Relaxed structures: BiSb5Te9

A uniaxial stress strained a sheet of BiSb5Te9 in its plane, at right angles to a shortest lattice vector. Positive strain is tensile. The atoms and the rest of the lattice relaxed, so that the only stress is the imposed one.

A sheet of BiSb5Te9, relaxed in PBE (VASP):
15
Lattice="11.2688 -2.1644 0 0 4.3288 0 0 0 20.4614" pbc="T T F"
Te 5.01 0 6.526
Te 1.252 2.164 6.502
Te 8.761 2.164 6.527
Sb 2.499 0 8.197
Sb 10.032 0 8.21
Sb 6.26 2.164 8.228
Te 0.003 0 10.204
Te 7.528 0 10.207
Te 3.74 2.164 10.192
Sb 1.224 2.164 12.219
Sb 8.772 2.164 12.213
Bi 5.015 0 12.263
Te 10.019 0 13.907
Te 2.408 0 13.952
Te 6.361 2.164 13.995

A sheet of BiSb5Te9, relaxed in LAK (VASP):
15
Lattice="11.474 -2.2031 0 0 4.4063 0 0 0 20.4614" pbc="T T F"
Te 5.101 0 6.488
Te 1.276 2.203 6.468
Te 8.925 2.203 6.484
Sb 2.545 0 8.154
Sb 10.219 0 8.159
Sb 6.372 2.203 8.183
Te 0.004 0 10.198
Te 7.659 0 10.213
Te 3.82 2.203 10.189
Bi 5.106 0 12.307
Sb 1.235 2.203 12.274
Sb 8.928 2.203 12.254
Te 10.203 0 13.944
Te 2.443 0 13.994
Te 6.484 2.203 14.032

A sheet of BiSb5Te9, -2% uniaxial strain in its plane, at right angles to a shortest lattice vector, relaxed in PBE (VASP):
15
Lattice="11.045 -2.1758 0 0 4.3516 0 0 0 20.4614" pbc="T T F"
Te 4.957 0 6.498
Te 1.272 2.176 6.474
Te 8.634 2.176 6.5
Sb 2.479 0 8.181
Sb 9.863 0 8.198
Sb 6.165 2.176 8.215
Te 0.003 0 10.208
Te 7.379 0 10.205
Te 3.665 2.176 10.188
Sb 1.173 2.176 12.233
Sb 8.568 2.176 12.226
Bi 4.885 0 12.276
Te 9.773 0 13.932
Te 2.315 0 13.981
Te 6.183 2.176 14.025

A sheet of BiSb5Te9, -1% uniaxial strain in its plane, at right angles to a shortest lattice vector, relaxed in PBE (VASP):
15
Lattice="11.1577 -2.1695 0 0 4.3391 0 0 0 20.4614" pbc="T T F"
Te 4.982 0 6.511
Te 1.261 2.17 6.488
Te 8.697 2.17 6.513
Sb 2.488 0 8.189
Sb 9.947 0 8.204
Sb 6.212 2.17 8.221
Te 0.003 0 10.206
Te 7.454 0 10.206
Te 3.703 2.17 10.19
Sb 1.199 2.17 12.226
Sb 8.671 2.17 12.22
Bi 4.952 0 12.269
Te 9.897 0 13.92
Te 2.363 0 13.967
Te 6.273 2.17 14.011

A sheet of BiSb5Te9, +1% uniaxial strain in its plane, at right angles to a shortest lattice vector, relaxed in PBE (VASP):
15
Lattice="11.3831 -2.1594 0 0 4.3189 0 0 0 20.4614" pbc="T T F"
Te 5.039 0 6.541
Te 1.244 2.159 6.518
Te 8.827 2.159 6.541
Sb 2.51 0 8.205
Sb 10.119 0 8.217
Sb 6.309 2.159 8.235
Te 0.003 0 10.202
Te 7.604 0 10.208
Te 3.779 2.159 10.194
Sb 1.248 2.159 12.211
Sb 8.875 2.159 12.205
Bi 5.08 0 12.256
Te 2.453 0 13.936
Te 10.142 0 13.893
Te 6.45 2.159 13.979

A sheet of BiSb5Te9, +2% uniaxial strain in its plane, at right angles to a shortest lattice vector, relaxed in PBE (VASP):
15
Lattice="11.4958 -2.1548 0 0 4.3097 0 0 0 20.4614" pbc="T T F"
Te 1.237 2.155 6.533
Te 5.069 0 6.556
Te 8.893 2.155 6.555
Sb 2.522 0 8.213
Sb 10.205 0 8.223
Sb 6.358 2.155 8.242
Te 0.003 0 10.2
Te 7.679 0 10.209
Te 3.818 2.155 10.195
Bi 5.143 0 12.249
Sb 1.271 2.155 12.204
Sb 8.976 2.155 12.198
Te 2.495 0 13.921
Te 10.264 0 13.88
Te 6.537 2.155 13.963

A sheet of BiSb5Te9, +2% uniaxial strain in its plane, at right angles to a shortest lattice vector, relaxed in LAK (VASP):
15
Lattice="11.7034 -2.1939 0 0 4.3877 0 0 0 20.4614" pbc="T T F"
Te 5.163 0 6.514
Te 1.262 2.194 6.497
Te 9.065 2.194 6.507
Sb 2.554 0 8.173
Sb 10.389 0 8.166
Sb 6.46 2.194 8.189
Te 0.01 0 10.189
Te 7.813 0 10.219
Te 3.906 2.194 10.192
Sb 9.131 2.194 12.244
Bi 5.242 0 12.287
Sb 1.279 2.194 12.272
Te 10.451 0 13.922
Te 2.531 0 13.969
Te 6.667 2.194 14

A sheet of BiSb5Te9, +2% uniaxial strain in its plane, at right angles to a shortest lattice vector, other dimensions held, relaxed in PBE (VASP):
15
Lattice="11.4958 -2.1644 0 0 4.3287 0 0 0 20.4614" pbc="T T F"
Te 1.244 2.164 6.541
Te 5.076 0 6.564
Te 8.901 2.164 6.563
Sb 2.527 0 8.217
Sb 10.211 0 8.227
Sb 6.363 2.164 8.246
Te 0.003 0 10.199
Te 7.679 0 10.209
Te 3.818 2.164 10.196
Bi 5.138 0 12.244
Sb 1.266 2.164 12.2
Sb 8.972 2.164 12.194
Te 2.488 0 13.913
Te 10.256 0 13.872
Te 6.529 2.164 13.955
